Relaxed structures: HgTe

The outermost plane of Te on both faces of a (110) film of HgTe was replaced by S or Se. The film has 10 atoms in its cell. They relaxed, at the in-plane lattice that an earlier step gave it.

A (110) film of HgTe, about 12 Å thick, relaxed in PBEsol:
10
Lattice="6.5095 0 0 0 4.6029 0 0 0 22.207" pbc="T T F"
Te 4.899 0 6.297
Hg 3.598 2.301 7.092
Hg 6.347 0 8.68
Te 1.484 2.301 8.855
Te 4.829 0 11.104
Hg 3.198 2.301 11.104
Te 1.484 2.301 13.352
Hg 6.347 0 13.527
Hg 3.598 2.301 15.115
Te 4.899 0 15.91

A (110) film of HgTe, about 12 Å thick, with S for the outermost Te, relaxed in PBEsol:
10
Lattice="6.5095 0 0 0 4.6029 0 0 0 22.6274" pbc="T T F"
S 4.781 0 6.94
Hg 3.81 2.301 7.413
Hg 6.349 0 8.946
Te 1.478 2.301 8.992
Te 4.756 0 11.314
Hg 3.094 2.301 11.314
Te 1.478 2.301 13.635
Hg 6.349 0 13.682
Hg 3.81 2.301 15.214
S 4.781 0 15.687

A (110) film of HgTe, about 12 Å thick, with Se for the outermost Te, relaxed in PBEsol:
10
Lattice="6.5095 0 0 0 4.6029 0 0 0 22.6274" pbc="T T F"
Se 4.841 0 6.753
Hg 3.727 2.301 7.367
Hg 6.345 0 8.935
Te 1.479 2.301 9.016
Te 4.774 0 11.314
Hg 3.124 2.301 11.314
Te 1.479 2.301 13.611
Hg 6.345 0 13.693
Hg 3.727 2.301 15.26
Se 4.841 0 15.874
